Relaxed structures: La2Ni2O5

Hydrostatic pressure was applied to La2Ni2O5. The atoms and the lattice relaxed at each pressure.

La2Ni2O5 (C2/c), spin-polarized, relaxed in r2SCAN (VASP):
{"group": "C2/c", "cell": {"a": 7.822, "b": 7.771, "c": 7.491, "beta": 94.35}, "sites": [["La", "8f", 0.2486, 0.2398, 0.7496], ["Ni", "4a", 0, 0, 0], ["Ni", "4b", 0, 0.5, 0], ["O", "4e", 0, 0.4427, 0.25], ["O", "8f", 0.0308, 0.2343, 0.9567], ["O", "8f", 0.2331, 0.0351, 0.4773]]}

La2Ni2O5 (C2/c), spin-polarized, relaxed in PBEsol (VASP) (doubtful):
{"group": "C2/c", "cell": {"a": 7.845, "b": 7.62, "c": 7.284, "beta": 93.16}, "sites": [["La", "8f", 0.2483, 0.2487, 0.7511], ["Ni", "4a", 0, 0, 0], ["Ni", "4b", 0, 0.5, 0], ["O", "4e", 0, 0.4433, 0.25], ["O", "8f", 0.023, 0.2398, 0.9573], ["O", "8f", 0.2369, 0.0236, 0.4901]]}

La2Ni2O5 (C2/c), at 2 GPa, spin-polarized, relaxed in r2SCAN (VASP):
{"group": "C2/c", "cell": {"a": 7.803, "b": 7.72, "c": 7.447, "beta": 94.01}, "sites": [["La", "8f", 0.249, 0.2429, 0.7501], ["Ni", "4a", 0, 0, 0], ["Ni", "4b", 0, 0.5, 0], ["O", "4e", 0, 0.4418, 0.25], ["O", "8f", 0.0286, 0.235, 0.9561], ["O", "8f", 0.234, 0.0323, 0.4809]]}

La2Ni2O5 (C2/c), at 2 GPa, spin-polarized, relaxed in PBEsol (VASP) (doubtful):
{"group": "C2/c", "cell": {"a": 7.823, "b": 7.583, "c": 7.236, "beta": 92.63}, "sites": [["La", "8f", 0.2486, 0.2512, 0.7513], ["Ni", "4a", 0, 0, 0], ["Ni", "4b", 0, 0.5, 0], ["O", "4e", 0, 0.4424, 0.25], ["O", "8f", 0.0189, 0.2403, 0.9566], ["O", "8f", 0.2375, 0.0189, 0.4929]]}

La2Ni2O5 (C2/c), at 4 GPa, spin-polarized, relaxed in r2SCAN (VASP) (doubtful: two programs disagree under PBEsol):
{"group": "C2/c", "cell": {"a": 7.784, "b": 7.676, "c": 7.402, "beta": 93.64}, "sites": [["La", "8f", 0.2494, 0.2458, 0.7505], ["Ni", "4a", 0, 0, 0], ["Ni", "4b", 0, 0.5, 0], ["O", "4e", 0, 0.4407, 0.25], ["O", "8f", 0.0262, 0.2357, 0.9555], ["O", "8f", 0.2348, 0.0292, 0.4844]]}

La2Ni2O5 (C2/c), at 4 GPa, spin-polarized, relaxed in PBEsol (VASP) (doubtful):
{"group": "C2/c", "cell": {"a": 7.794, "b": 7.561, "c": 7.188, "beta": 91.96}, "sites": [["La", "8f", 0.2489, 0.2531, 0.7511], ["Ni", "4a", 0, 0, 0], ["Ni", "4b", 0, 0.5, 0], ["O", "4e", 0, 0.4418, 0.25], ["O", "8f", 0.014, 0.2406, 0.9563], ["O", "8f", 0.2382, 0.0137, 0.4952]]}

La2Ni2O5 (C2/c), at 6 GPa, spin-polarized, relaxed in r2SCAN (VASP):
{"group": "C2/c", "cell": {"a": 7.765, "b": 7.637, "c": 7.358, "beta": 93.21}, "sites": [["La", "8f", 0.2498, 0.2484, 0.7508], ["Ni", "4a", 0, 0, 0], ["Ni", "4b", 0, 0.5, 0], ["O", "4e", 0, 0.4396, 0.25], ["O", "8f", 0.0234, 0.2362, 0.9548], ["O", "8f", 0.2355, 0.0258, 0.4877]]}
